GaBBi2 (P3m1)

This crystal was built from GaAlSb2 (P3m1; itself made from GaSb by substitution) by replacing Sb by Bi, then replacing Al by B.

How was it computed?
We optimised the atoms and lattice with plane-wave PBE in Quantum ESPRESSO, keeping the symmetry. For comparison we relaxed it with the machine-learned potential PET-MAD-S 1.6 and LDA (GPAW).

Computing times, on virtual CPUs of a shared server
Method | k-points | One run
PBE (Quantum ESPRESSO) | 9×9×5 | not given
LDA (GPAW) | 9×9×5 | 65 s on 2 CPUs
r2SCAN (GPAW) | 9×9×5 | 2.5 min on 2 CPUs
HSE06+D3(BJ) (VASP) | 5×5×3 | not given
PET-MAD-S 1.6 | n/a | under 1 s on 1 CPU
One run is the wall time to compute the 4-atom cell from scratch, at fixed geometry with those k-points, plus any analysis of its bands, orbitals and charges, which differs between methods.

The density of states is a broadened average over interpolated bands, and can be 20% or more from the value at the Fermi level itself. The Fermi velocity is from interpolated bands, which at times puts it 10 to 20% too low.

What does the calculation predict?
Formation energy (eV/atom): PBE gives 0.558, PET-MAD-S 1.6 gives 0.510, LDA gives 0.553
Volume per atom (Å³): PBE gives 26.90, PET-MAD-S 1.6 gives 26.23, LDA gives 24.82
Bulk modulus (GPa): PET-MAD-S 1.6 gives 49
Density of states at E_F (states/eV per atom): PBE gives 0.23, LDA gives 0.19
Mean Fermi velocity (10⁵ m/s): PBE gives 4.4, LDA gives 4.6

It has no band gap in PBE.

What is known of its stability?
At 0 K, PET-MAD-S 1.6 finds no imaginary vibration in a supercell of 32 atoms. In PBE it is unstable against its elements.

Where are the atoms?
The crystal is trigonal (P3m1). Its primitive cell in extended XYZ format, in Å:
4
Lattice="4.1799 0 0 -2.09 3.6199 0 0 0 7.1109" pbc="T T T"
B 2.09 1.207 0.016
Ga 0 0 3.613
Bi 0 0 6.392
Bi 2.09 1.207 2.422